Computed properties of La8AsP3Sb4 (I4/mmm)

La8AsP3Sb4 was built from Sc2AsSb (P4/mmm) by replacing 75% of the As by P in an ordered pattern, then replacing Sc by Y, then replacing Y by La.

Structure relaxed by r2SCAN in our DFT code. Relaxed separately: the hybrid HSE06 (our DFT code) and PBEsol (our DFT code).

Computing times, on virtual CPUs of a shared AMD EPYC server
Method | k-points | One run
r2SCAN (our DFT code) | 5×5×5 | 70 s on 2 CPUs
r2SCAN (VASP) | 5×5×5 | not given
PBEsol (our DFT code) | 5×5×5 | 1.8 min on 1 CPU
SCAN+rVV10 (VASP) | 5×5×5 | not given
TPSS (VASP) | 5×5×5 | not given
HSE06 (our DFT code) | 5×5×5 | 58 s on 16 CPUs
One run is the wall time to compute the 16-atom cell from scratch, at fixed geometry with those k-points, plus any analysis of its bands, orbitals and charges, which differs between methods.

The formation energy's elemental references include orthorhombic P.

The crystal is tetragonal (I4/mmm). Its primitive cell in fractional coordinates:
a, b, c = 8.976, 8.976, 8.982 Å; α, β, γ = 119.98°, 60.02°, 90°
La 0.0017 0.9983 0
La 0.0017 0.5017 0
La 0.4983 0.9983 0
La 0.4983 0.5017 0
La 0.0022 0.9978 0.4956
La 0 0.5 0.5
La 0.5 0 0.5
La 0.4978 0.5022 0.5044
P 0.25 0.75 0
P 0.25 0.25 0
P 0.75 0.75 0
As 0.75 0.25 0
Sb 0.75 0.25 0.5
Sb 0.75 0.75 0.5
Sb 0.25 0.25 0.5
Sb 0.25 0.75 0.5

Formation energy (eV/atom): r2SCAN gives −1.601, HSE06 gives −1.580, PBEsol gives −1.326
Volume per atom (Å³): r2SCAN gives 32.00, HSE06 gives 31.60, PBEsol gives 30.49
Bulk modulus (GPa): HSE06 gives 63, PBEsol gives 65
Shear modulus (GPa): HSE06 gives 40, PBEsol gives 37
Debye temperature from elasticity (K): HSE06 gives 274, PBEsol gives 262
Highest TO phonon at Γ (cm⁻¹): HSE06 gives 211, PBEsol gives 206

It has no band gap in r2SCAN. It has none in HSE06 either.

At 0 K, PBEsol finds no imaginary vibration at the zone centre.